Relaxed structures: InScSe2

In InScSe2, every Sc atom was replaced by Fe, Sb or Tl. Each began in the structure of InScSe2, and the atoms and the lattice relaxed within its symmetry.

InTlSe2 (I4/mcm), held on the lattice of InScSe2, relaxed in LDA (VASP):
{"group": "I4/mcm", "cell": {"a": 7.674, "c": 6.786}, "sites": [["In", "4a", 0, 0, 0.25], ["Se", "8h", 0.1951, 0.3049, 0], ["Tl", "4b", 0, 0.5, 0.25]]}
